Relaxed structures: RhP3

In RhP3, one Rh atom in 8 was replaced by Fe, Ru or Ag. All runs used one cell of 32 atoms, in which the atoms and the lattice relaxed.

RhP3 (Im-3), relaxed in r2SCAN+rVV10:
{"group": "Im-3", "cell": {"a": 8.01}, "sites": [["P", "24g", 0, 0.1397, 0.3549], ["Rh", "8c", 0.25, 0.25, 0.25]]}

Fe substituting for Rh in RhP3 (Im-3), 1 in 8, relaxed in r2SCAN:
{"group": "R-3", "cell": {"a": 11.276, "c": 13.867}, "sites": [["Fe", "3a", 0, 0, 0], ["P", "18f", 0.0237, 0.1819, 0.0823], ["P", "18f", 0.027, 0.1921, 0.5848], ["P", "18f", 0.0468, 0.5932, 0.3444], ["P", "18f", 0.0511, 0.5946, 0.8441], ["Rh", "3b", 0, 0, 0.5], ["Rh", "9d", 0, 0.5, 0.5], ["Rh", "9e", 0, 0.5, 0]]}

Fe substituting for Rh in RhP3 (Im-3), 1 in 8, relaxed in PBEsol:
{"group": "R-3", "cell": {"a": 11.206, "c": 13.787}, "sites": [["Fe", "3a", 0, 0, 0], ["P", "18f", 0.0223, 0.1804, 0.0818], ["P", "18f", 0.0262, 0.1916, 0.5845], ["P", "18f", 0.0462, 0.5937, 0.3448], ["P", "18f", 0.0511, 0.5951, 0.8446], ["Rh", "3b", 0, 0, 0.5], ["Rh", "9d", 0, 0.5, 0.5], ["Rh", "9e", 0, 0.5, 0]]}

Fe substituting for Rh in RhP3 (Im-3), 1 in 8, relaxed in r2SCAN+rVV10:
{"group": "R-3", "cell": {"a": 11.252, "c": 13.838}, "sites": [["Fe", "3a", 0, 0, 0], ["P", "18f", 0.0235, 0.1816, 0.0823], ["P", "18f", 0.0269, 0.192, 0.5848], ["P", "18f", 0.0469, 0.5933, 0.3444], ["P", "18f", 0.0512, 0.5947, 0.8442], ["Rh", "3b", 0, 0, 0.5], ["Rh", "9d", 0, 0.5, 0.5], ["Rh", "9e", 0, 0.5, 0]]}

Fe substituting for Rh in RhP3 (Im-3), 1 in 8, relaxed in HSE06:
{"group": "R-3", "cell": {"a": 11.215, "c": 13.793}, "sites": [["Fe", "3a", 0, 0, 0], ["P", "18f", 0.0238, 0.1827, 0.0824], ["P", "18f", 0.0269, 0.1924, 0.5845], ["P", "18f", 0.046, 0.593, 0.3441], ["P", "18f", 0.0507, 0.5944, 0.844], ["Rh", "3b", 0, 0, 0.5], ["Rh", "9d", 0, 0.5, 0.5], ["Rh", "9e", 0, 0.5, 0]]}

Ru substituting for Rh in RhP3 (Im-3), 1 in 8, relaxed in r2SCAN:
{"group": "R-3", "cell": {"a": 11.351, "c": 13.887}, "sites": [["P", "18f", 0.0257, 0.1908, 0.585], ["P", "18f", 0.0258, 0.1894, 0.0843], ["P", "18f", 0.0493, 0.5945, 0.8443], ["P", "18f", 0.0493, 0.5944, 0.3444], ["Rh", "3b", 0, 0, 0.5], ["Rh", "9d", 0, 0.5, 0.5], ["Rh", "9e", 0, 0.5, 0], ["Ru", "3a", 0, 0, 0]]}

Ru substituting for Rh in RhP3 (Im-3), 1 in 8, relaxed in PBEsol:
{"group": "R-3", "cell": {"a": 11.285, "c": 13.804}, "sites": [["P", "18f", 0.0247, 0.1902, 0.5847], ["P", "18f", 0.0248, 0.1888, 0.084], ["P", "18f", 0.0491, 0.595, 0.8448], ["P", "18f", 0.0491, 0.5949, 0.3449], ["Rh", "3b", 0, 0, 0.5], ["Rh", "9d", 0, 0.5, 0.5], ["Rh", "9e", 0, 0.5, 0], ["Ru", "3a", 0, 0, 0]]}

Ru substituting for Rh in RhP3 (Im-3), 1 in 8, relaxed in r2SCAN+rVV10:
{"group": "R-3", "cell": {"a": 11.328, "c": 13.857}, "sites": [["P", "18f", 0.0255, 0.1907, 0.585], ["P", "18f", 0.0257, 0.1893, 0.0844], ["P", "18f", 0.0494, 0.5946, 0.8444], ["P", "18f", 0.0495, 0.5945, 0.3445], ["Rh", "3b", 0, 0, 0.5], ["Rh", "9d", 0, 0.5, 0.5], ["Rh", "9e", 0, 0.5, 0], ["Ru", "3a", 0, 0, 0]]}

Ru substituting for Rh in RhP3 (Im-3), 1 in 8, relaxed in HSE06:
{"group": "R-3", "cell": {"a": 11.287, "c": 13.81}, "sites": [["P", "18f", 0.0256, 0.1911, 0.5847], ["P", "18f", 0.0258, 0.1897, 0.0841], ["P", "18f", 0.0488, 0.5942, 0.3442], ["P", "18f", 0.0489, 0.5944, 0.8442], ["Rh", "3b", 0, 0, 0.5], ["Rh", "9d", 0, 0.5, 0.5], ["Rh", "9e", 0, 0.5, 0], ["Ru", "3a", 0, 0, 0]]}

Ag substituting for Rh in RhP3 (Im-3), 1 in 8, relaxed in r2SCAN:
{"group": "R-3", "cell": {"a": 11.45, "c": 13.909}, "sites": [["Ag", "3a", 0, 0, 0], ["P", "18f", 0.024, 0.1891, 0.5855], ["P", "18f", 0.029, 0.2037, 0.0875], ["P", "18f", 0.0468, 0.5932, 0.844], ["P", "18f", 0.0533, 0.5963, 0.3445], ["Rh", "3b", 0, 0, 0.5], ["Rh", "9d", 0, 0.5, 0.5], ["Rh", "9e", 0, 0.5, 0]]}

Ag substituting for Rh in RhP3 (Im-3), 1 in 8, relaxed in PBEsol:
{"group": "R-3", "cell": {"a": 11.374, "c": 13.822}, "sites": [["Ag", "3a", 0, 0, 0], ["P", "18f", 0.023, 0.1885, 0.5851], ["P", "18f", 0.028, 0.2025, 0.0869], ["P", "18f", 0.0465, 0.5941, 0.8446], ["P", "18f", 0.0533, 0.5968, 0.3451], ["Rh", "3b", 0, 0, 0.5], ["Rh", "9d", 0, 0.5, 0.5], ["Rh", "9e", 0, 0.5, 0]]}

Ag substituting for Rh in RhP3 (Im-3), 1 in 8, relaxed in r2SCAN+rVV10:
{"group": "R-3", "cell": {"a": 11.423, "c": 13.878}, "sites": [["Ag", "3a", 0, 0, 0], ["P", "18f", 0.0239, 0.189, 0.5855], ["P", "18f", 0.0288, 0.2033, 0.0874], ["P", "18f", 0.047, 0.5934, 0.8441], ["P", "18f", 0.0535, 0.5963, 0.3446], ["Rh", "3b", 0, 0, 0.5], ["Rh", "9d", 0, 0.5, 0.5], ["Rh", "9e", 0, 0.5, 0]]}

Ag substituting for Rh in RhP3 (Im-3), 1 in 8, relaxed in HSE06:
{"group": "R-3", "cell": {"a": 11.393, "c": 13.824}, "sites": [["Ag", "3a", 0, 0, 0], ["P", "18f", 0.0237, 0.1892, 0.5853], ["P", "18f", 0.0293, 0.2044, 0.0873], ["P", "18f", 0.046, 0.5934, 0.844], ["P", "18f", 0.0535, 0.5964, 0.3444], ["Rh", "3b", 0, 0, 0.5], ["Rh", "9d", 0, 0.5, 0.5], ["Rh", "9e", 0, 0.5, 0]]}
